Relaxed structures: PdBiSb

Films of PdBiSb were cut with (001), (010), (100) or (110) faces. Each has the bulk's composition, and bare surfaces. Indices refer to the conventional cell of the ordered crystal (P-1). The in-plane lattice was held at the bulk's, and all atoms relaxed.

The (001) surface of PdBiSb (P-1), 12.6 Å film, relaxed in PBE (VASP):
12
Lattice="4.23 -0.0043 0 -0.0103 5.5872 0 0 0 23.9112" pbc="T T F"
Bi 2.138 4.528 6.614
Sb 0.035 1.255 7.568
Pd 0.023 3.937 8.469
Pd 2.149 0.275 9.121
Sb 2.138 2.932 9.844
Bi 0.033 0.026 11.06
Bi 0.023 2.864 12.851
Sb 2.138 5.541 14.067
Pd 2.137 2.61 14.79
Pd 0.023 4.54 15.442
Sb 0.021 1.635 16.343
Bi 2.137 3.945 17.297

The (010) surface of PdBiSb (P-1), 10.9 Å film, relaxed in PBE (VASP):
12
Lattice="6.8084 -0.0135 0 -1.3099 4.0221 0 0 0 21.8911" pbc="T T F"
Sb 2.459 3.043 6.648
Bi -0.631 2.029 6.686
Pd 1.641 0.549 7.398
Bi 3.934 1.296 9.052
Pd 1.272 2.652 9.207
Sb 0.48 0.167 10.006
Sb 1.687 2.764 11.885
Pd 0.895 0.279 12.684
Bi 5.041 1.621 12.84
Pd 0.526 2.382 14.494
Bi 2.798 0.902 15.205
Sb 5.206 3.896 15.243

The (100) surface of PdBiSb (P-1), 8.0 Å film, relaxed in PBE (VASP):
12
Lattice="5.5872 -0.0105 0 -1.3595 6.6713 0 0 0 19.7083" pbc="T T F"
Sb 1.258 2.431 6.563
Pd 3.875 2.883 7.02
Bi 0.132 5.143 7.526
Bi 4.288 0.286 7.952
Pd 0.291 2.711 9.106
Sb 2.87 3.509 9.391
Sb 1.356 0.495 10.317
Pd 3.935 1.294 10.602
Bi -0.062 3.719 11.756
Bi 2.734 5.533 12.182
Pd 0.35 1.121 12.688
Sb 2.968 1.573 13.145

The (110) surface of PdBiSb (P-1), 9.4 Å film, relaxed in PBE (VASP):
18
Lattice="6.8084 -0.0007 0 -0.1912 7.0149 0 0 0 22.135" pbc="T T F"
Bi 0.188 6.981 7.157
Bi 4.521 5.048 7.308
Sb 4.691 1.676 7.695
Pd 2.71 0.087 8.653
Sb 2.06 4.493 9.078
Pd 5.181 6.564 9.568
Pd 4.689 3.614 9.733
Bi 0.302 1.808 9.975
Sb 3.669 1.354 10.904
Sb 6.663 5.103 11.231
Bi 3.222 4.65 12.16
Pd 5.643 2.843 12.402
Pd 4.96 6.908 12.567
Sb 1.464 1.965 13.058
Pd 0.814 6.371 13.482
Sb 5.641 4.781 14.44
Bi 5.811 1.409 14.827
Bi 3.145 6.492 14.978
